Relaxed structures: Pt5Au3

One point defect at a time was put into Pt5Au3: Pt vacancy (next to 4 Au and 8 Pt); Au vacancy (next to 4 Au and 8 Pt); Pt-on-Au antisite (next to 4 Au and 8 Pt). The perfect cell has 32 atoms. Its lattice was held, and the atoms relaxed.

A neutral Pt vacancy (next to 4 Au and 8 Pt) in Pt5Au3 (I4/mmm), 32-atom cell, relaxed in PBE:
{"group": "I4/mmm", "cell": {"a": 8.027, "c": 16.306}, "sites": [["Au", "4c", 0, 0.5, 0], ["Au", "4e", 0, 0, 0.2525], ["Au", "8f", 0.25, 0.25, 0.25], ["Au", "8h", 0.2386, 0.2386, 0], ["Pt", "2b", 0, 0, 0.5], ["Pt", "4d", 0, 0.5, 0.25], ["Pt", "16n", 0, 0.2468, 0.1261], ["Pt", "16n", 0, 0.2513, 0.3774]]}

A neutral Au vacancy (next to 4 Au and 8 Pt) in Pt5Au3 (I4/mmm), 32-atom cell, relaxed in PBE:
{"group": "I4/mmm", "cell": {"a": 8.027, "c": 16.306}, "sites": [["Au", "2b", 0, 0, 0.5], ["Au", "4d", 0, 0.5, 0.25], ["Au", "8f", 0.25, 0.25, 0.25], ["Au", "8h", 0.24, 0.24, 0], ["Pt", "4c", 0, 0.5, 0], ["Pt", "4e", 0, 0, 0.2506], ["Pt", "16n", 0, 0.2449, 0.1241], ["Pt", "16n", 0, 0.2511, 0.3769]]}

A neutral Pt-on-Au antisite (next to 4 Au and 8 Pt) in Pt5Au3 (I4/mmm), 32-atom cell, relaxed in PBE:
{"group": "I4/mmm", "cell": {"a": 8.027, "c": 16.306}, "sites": [["Au", "2b", 0, 0, 0.5], ["Au", "4d", 0, 0.5, 0.25], ["Au", "8f", 0.25, 0.25, 0.25], ["Au", "8h", 0.2495, 0.2495, 0.5], ["Pt", "2a", 0, 0, 0], ["Pt", "4c", 0, 0.5, 0], ["Pt", "4e", 0, 0, 0.2501], ["Pt", "16n", 0, 0.2481, 0.1235], ["Pt", "16n", 0, 0.2505, 0.3748]]}
